Relaxed structures: HfZrS3Se

In HfZrS3Se, every Zr atom was replaced by Ti, Sn or Ta. Each began in the structure of HfZrS3Se, and the atoms and the lattice relaxed within its symmetry.

HfZrS3Se (Cm), relaxed in r2SCAN+D3(BJ) (VASP):
{"group": "Cm", "cell": {"a": 13.504, "b": 3.676, "c": 6.36, "beta": 118.05}, "sites": [["Hf", "2a", 0.0033, 0.5, 0.5007], ["S", "2a", 0.1215, 0, 0.4601], ["S", "2a", 0.1216, 0.5, 0.9498], ["S", "2a", 0.3828, 0, 0.0522], ["Se", "2a", 0.3678, 0.5, 0.5328], ["Zr", "2a", 0.0029, 0, 0.0044]]}

HfZrS3Se (Cm), relaxed in rev-vdW-DF2 (VASP):
{"group": "Cm", "cell": {"a": 13.442, "b": 3.663, "c": 6.339, "beta": 118.11}, "sites": [["Hf", "2a", 0.4963, 0, 0.4989], ["S", "2a", 0.1195, 0.5, 0.9505], ["S", "2a", 0.376, 0.5, 0.538], ["S", "2a", 0.376, 0, 0.047], ["Se", "2a", 0.135, 0, 0.4697], ["Zr", "2a", 0.4972, 0.5, 0.9958]]}

HfTiS3Se (Cm), relaxed in rev-vdW-DF2 (VASP):
{"group": "Cm", "cell": {"a": 13.19, "b": 3.537, "c": 6.127, "beta": 116.93}, "sites": [["Hf", "2a", 0.0056, 0.5, 0.5086], ["S", "2a", 0.1209, 0.5, 0.2749], ["S", "2a", 0.1258, 0, 0.7988], ["S", "2a", 0.3823, 0, 0.7271], ["Se", "2a", 0.3643, 0.5, 0.1907], ["Ti", "2a", 0.0012, 0, 0.9998]]}

HfSnS3Se (Cm), relaxed in r2SCAN+D3(BJ) (VASP):
{"group": "Cm", "cell": {"a": 13.628, "b": 3.667, "c": 6.41, "beta": 117.45}, "sites": [["Hf", "2a", 0.0093, 0.5, 0.5081], ["S", "2a", 0.1202, 0.5, 0.9569], ["S", "2a", 0.1219, 0, 0.4567], ["S", "2a", 0.3827, 0, 0.0572], ["Se", "2a", 0.3699, 0.5, 0.5282], ["Sn", "2a", 0.4961, 0.5, 0.9929]]}

HfSnS3Se (Cm), relaxed in rev-vdW-DF2 (VASP):
{"group": "Cm", "cell": {"a": 13.616, "b": 3.653, "c": 6.475, "beta": 118.03}, "sites": [["Hf", "2a", 0.4862, 0, 0.4887], ["S", "2a", 0.1204, 0.5, 0.9372], ["S", "2a", 0.3738, 0.5, 0.5379], ["S", "2a", 0.3788, 0, 0.0424], ["Se", "2a", 0.1329, 0, 0.4803], ["Sn", "2a", 0.0079, 0, 0.0135]]}

HfTaS3Se (Cm), relaxed in rev-vdW-DF2 (VASP):
{"group": "Cm", "cell": {"a": 13.353, "b": 3.49, "c": 6.076, "beta": 116.48}, "sites": [["Hf", "2a", 0.004, 0.5, 0.507], ["S", "2a", 0.1258, 0.5, 0.2839], ["S", "2a", 0.1285, 0, 0.8003], ["S", "2a", 0.3774, 0, 0.718], ["Se", "2a", 0.3623, 0.5, 0.1912], ["Ta", "2a", 0.0019, 0, 0.9997]]}

HfTiS3Se (Cm), held on the lattice of HfZrS3Se, relaxed in r2SCAN+D3(BJ) (VASP):
{"group": "Cm", "cell": {"a": 13.504, "b": 3.676, "c": 6.36, "beta": 118.05}, "sites": [["Hf", "2a", 0.0054, 0.5, 0.5019], ["S", "2a", 0.1135, 0.5, 0.9552], ["S", "2a", 0.1178, 0, 0.4431], ["S", "2a", 0.3897, 0, 0.0484], ["Se", "2a", 0.3724, 0.5, 0.549], ["Ti", "2a", 0.0012, 0, 0.0024]]}

HfTiS3Se (Cm), held on the lattice of HfZrS3Se, relaxed in rev-vdW-DF2 (VASP):
{"group": "Cm", "cell": {"a": 13.44, "b": 3.665, "c": 6.338, "beta": 118.1}, "sites": [["Hf", "2a", 0.006, 0.5, 0.5026], ["S", "2a", 0.1157, 0.5, 0.958], ["S", "2a", 0.1203, 0, 0.445], ["S", "2a", 0.3876, 0, 0.0461], ["Se", "2a", 0.3694, 0.5, 0.5464], ["Ti", "2a", 0.001, 0, 0.0019]]}
